Relaxed structures: Hf2ZrSe5Te

One point defect at a time was put into a sheet of Hf2ZrSe5Te: Te-on-Se antisite (site 3 of 5); Zr-on-Se antisite (site 4 of 5). The perfect cell has 27 atoms. Its lattice was held, and the atoms relaxed.

A sheet of Hf2ZrSe5Te, relaxed in PBEsol (GPAW):
27
Lattice="2.1173 -11.0181 0 8.5026 7.3464 0 0 0 16.4402" pbc="T T F"
Te 8.513 -4.077 6.475
Te 7.807 -0.404 6.475
Te 7.101 3.269 6.475
Se 2.835 -8.976 6.777
Se 5.641 -6.533 6.781
Se 2.129 -5.303 6.777
Se 4.935 -2.86 6.781
Se 1.423 -1.631 6.777
Se 4.229 0.813 6.781
Zr 4.942 -8.571 8.354
Hf 1.451 -7.338 8.358
Hf 7.752 -6.127 8.35
Zr 4.237 -4.898 8.354
Hf 0.745 -3.665 8.358
Hf 7.046 -2.454 8.35
Zr 3.531 -1.226 8.354
Hf 0.04 0.008 8.358
Hf 6.34 1.218 8.35
Se 3.522 -6.94 9.941
Se 6.399 -4.483 9.897
Se 2.817 -3.267 9.941
Se 9.188 -2.043 9.867
Se 5.693 -0.81 9.897
Se 2.111 0.406 9.941
Se 8.482 1.63 9.867
Se 4.987 2.863 9.897
Se 7.777 5.303 9.867

A neutral Te-on-Se antisite (site 3 of 5) in a sheet of Hf2ZrSe5Te, 27-atom cell, relaxed in PBEsol (GPAW):
27
Lattice="2.1173 -11.0181 0 8.5026 7.3464 0 0 0 16.4402" pbc="T T F"
Te 2.855 -8.972 6.485
Te 8.498 -4.081 6.484
Te 7.792 -0.405 6.484
Te 7.098 3.268 6.494
Se 5.645 -6.512 6.793
Se 2.133 -5.285 6.786
Se 4.936 -2.86 6.794
Se 1.434 -1.646 6.786
Se 4.241 0.795 6.793
Hf 1.425 -7.307 8.368
Hf 7.745 -6.13 8.362
Zr 4.242 -4.893 8.372
Hf 0.749 -3.664 8.372
Hf 7.043 -2.455 8.365
Zr 3.538 -1.228 8.372
Hf 0.026 -0.03 8.368
Hf 6.333 1.218 8.362
Zr 2.842 2.45 8.374
Se 9.205 -2.039 9.85
Se 3.514 -6.957 9.933
Se 6.399 -4.481 9.919
Se 5.694 -0.812 9.919
Se 2.096 0.418 9.933
Se 8.48 1.633 9.882
Se 4.999 2.865 9.91
Se 7.776 5.299 9.882
Se 2.816 -3.267 9.962

A neutral Zr-on-Se antisite (site 4 of 5) in a sheet of Hf2ZrSe5Te, 27-atom cell, relaxed in PBEsol (GPAW):
27
Lattice="2.1173 -11.0181 0 8.5026 7.3464 0 0 0 16.4402" pbc="T T F"
Te 7.153 3.279 6.212
Te 8.496 -3.989 6.465
Te 7.824 -0.492 6.465
Se 2.757 -8.991 6.787
Se 5.52 -6.57 6.762
Se 2.103 -5.35 6.807
Se 4.907 -2.865 6.84
Se 1.382 -1.597 6.807
Se 4.103 0.802 6.762
Hf 6.314 1.281 8.065
Hf 5.634 4.823 8.065
Hf 9.181 3.668 8.242
Zr 4.78 -8.602 8.325
Zr 4.209 -4.905 8.41
Hf 10.575 -3.686 8.388
Hf 7.001 -2.463 8.431
Zr 3.503 -1.23 8.41
Hf 9.868 -0.002 8.388
Se 6.439 -4.654 9.871
Se 2.693 -3.291 9.941
Se 9.137 -2.053 9.939
Se 5.667 -0.637 9.871
Se 8.364 1.635 9.889
Se 7.668 5.254 9.889
Se 3.5 -6.971 9.982
Se 2.078 0.427 9.982
Zr 6.324 3.119 10.406
